Crystal record: LiNiSeTe (Cm)

LiNiSeTe was built from LiFeSeTe (R3m; itself made from MnTe by substitution) by replacing Fe by Ni.

PBEsol: plane-wave DFT (VASP), gave the structure
MACE-MPA-0: machine-learned potential, relaxed for itself

Computing times, on virtual CPUs of a shared server
Method | k-points | One run
PBEsol (VASP) | 11×5×5 | 2.4 min on 2 CPUs
MS2 (VASP) | 11×5×5 | 9.5 min on 2 CPUs
MACE-MPA-0 | n/a | under 1 s on 1 CPU
One run is the wall time to compute the 8-atom cell from scratch, at fixed geometry with those k-points, plus any analysis of its bands, orbitals and charges, which differs between methods.

An atom moved by 1.0 Å as the cell relaxed, so its bonds may not be those that it was built with. The cell's proportions changed by 45% as it relaxed. A machine-learned potential finds that this structure, once disturbed, distorts and gains at least 34 meV per atom. The density of states is a broadened average over interpolated bands, and can be 20% or more from the value at the Fermi level itself. The properties listed below are for a state with no moment on Ni.

Monoclinic, Cm (No. 8), with a = 7.246 Å, b = 3.126 Å, c = 6.913 Å, β = 97.7°
Li 2a (0.909, 0, 0.106)
Ni 2a (0.536, 0, 0.468)
Se 2a (0.224, 0, 0.350)
Te 2a (0.582, 0, 0.826)

Property | Method and value
Formation energy (eV/atom) | PBEsol gives −0.373, MACE-MPA-0 gives −0.403
Volume per atom (Å³) | PBEsol gives 19.40, MACE-MPA-0 gives 20.21
Bulk modulus (GPa) | MACE-MPA-0 gives 44
Density of states within 0.4 eV of E_F (states/eV per atom) | PBEsol gives 0.79

It has no band gap in PBEsol.

At 0 K, MACE-MPA-0 finds it unstable, with imaginary vibration in a supercell of 64 atoms (down to 81i cm⁻¹).